Relaxed structures: MgAl2

In strained MgAl2, one Al atom in 16 was replaced by Si, Zn or In. All runs used one cell of 24 atoms, in which the atoms and the lattice normal to the strained plane relaxed.

MgAl2 (I41/amd), under +1.5% of biaxial strain in the (001) plane, relaxed in PBEsol (VASP):
{"group": "I4_1/amd", "origin": 2, "cell": {"a": 5.476, "c": 7.503}, "sites": [["Al", "8d", 0, 0, 0.5], ["Mg", "4a", 0, 0.25, 0.875]]}

Si substituting for Al in MgAl2 (I41/amd), under +1.5% of biaxial strain in the (001) plane, 1 in 16, relaxed in PBEsol (VASP):
{"group": "C2/m", "cell": {"a": 10.952, "b": 10.952, "c": 9.217, "beta": 125.89}, "sites": [["Al", "2a", 0, 0, 0], ["Al", "4f", 0.25, 0.25, 0.5], ["Al", "4h", 0, 0.2541, 0.5], ["Al", "4i", 0.2479, 0.5, 0.0014], ["Al", "8j", 0.0019, 0.1256, 0.75], ["Al", "8j", 0.0024, 0.3755, 0.246], ["Mg", "4i", 0.1868, 0.5, 0.624], ["Mg", "4i", 0.1881, 0, 0.6254], ["Mg", "8j", 0.1886, 0.2487, 0.1255], ["Si", "2b", 0, 0.5, 0]]}

Zn substituting for Al in MgAl2 (I41/amd), under +1.5% of biaxial strain in the (001) plane, 1 in 16, relaxed in PBEsol (VASP):
{"group": "C2/m", "cell": {"a": 10.951, "b": 10.952, "c": 9.228, "beta": 125.99}, "sites": [["Al", "2d", 0, 0.5, 0.5], ["Al", "4e", 0.25, 0.25, 0], ["Al", "4g", 0, 0.2476, 0], ["Al", "4i", 0.2484, 0, 0.5014], ["Al", "8j", 0.0014, 0.3745, 0.2508], ["Al", "8j", 0.0019, 0.1245, 0.7468], ["Mg", "4i", 0.1867, 0, 0.125], ["Mg", "4i", 0.1872, 0.5, 0.1245], ["Mg", "8j", 0.1885, 0.2512, 0.6252], ["Zn", "2c", 0, 0, 0.5]]}

In substituting for Al in MgAl2 (I41/amd), under +1.5% of biaxial strain in the (001) plane, 1 in 16, relaxed in PBEsol (VASP):
{"group": "C2/m", "cell": {"a": 10.951, "b": 10.952, "c": 9.308, "beta": 125.1}, "sites": [["Al", "2b", 0, 0.5, 0], ["Al", "4f", 0.25, 0.25, 0.5], ["Al", "4h", 0, 0.2401, 0.5], ["Al", "4i", 0.2393, 0.5, 0.9923], ["Al", "8j", 0.2366, 0.3746, 0.7398], ["Al", "8j", 0.2475, 0.3745, 0.2465], ["In", "2a", 0, 0, 0], ["Mg", "4i", 0.0645, 0, 0.3799], ["Mg", "4i", 0.0656, 0.5, 0.3765], ["Mg", "8j", 0.0633, 0.2529, 0.8737]]}
